Relaxed structures: Li2TaNbO6

Hydrostatic pressure was applied to Li2TaNbO6. The atoms and the lattice relaxed at each pressure.

Li2TaNbO6 (Amm2), at 5 GPa, relaxed in PBEsol (VASP):
{"group": "Amm2", "cell": {"a": 5.613, "b": 6.422, "c": 7.248}, "sites": [["Li", "4c", 0.2503, 0, 0.4992], ["Nb", "2a", 0, 0, 0.9212], ["O", "2a", 0, 0, 0.6777], ["O", "2b", 0.5, 0, 0.3241], ["O", "8f", 0.2496, 0.195, 0.0002], ["Ta", "2b", 0.5, 0, 0.078]]}

Li2TaNbO6 (Amm2), at 10 GPa, relaxed in PBEsol (VASP):
{"group": "Amm2", "cell": {"a": 5.624, "b": 6.324, "c": 6.974}, "sites": [["Li", "4c", 0.25, 0, 0.4993], ["Nb", "2a", 0, 0, 0.9228], ["O", "2a", 0, 0, 0.6713], ["O", "2b", 0.5, 0, 0.3304], ["O", "8f", 0.2495, 0.1978, 0.0001], ["Ta", "2b", 0.5, 0, 0.0762]]}

Li2TaNbO6 (Amm2), at 20 GPa, relaxed in PBEsol (VASP):
{"group": "Amm2", "cell": {"a": 5.746, "b": 6.192, "c": 6.328}, "sites": [["Li", "4c", 0.2498, 0, 0.4995], ["Nb", "2a", 0, 0, 0.9325], ["O", "2a", 0, 0, 0.6587], ["O", "2b", 0.5, 0, 0.3429], ["O", "8f", 0.2487, 0.201, 0.0002], ["Ta", "2b", 0.5, 0, 0.066]]}
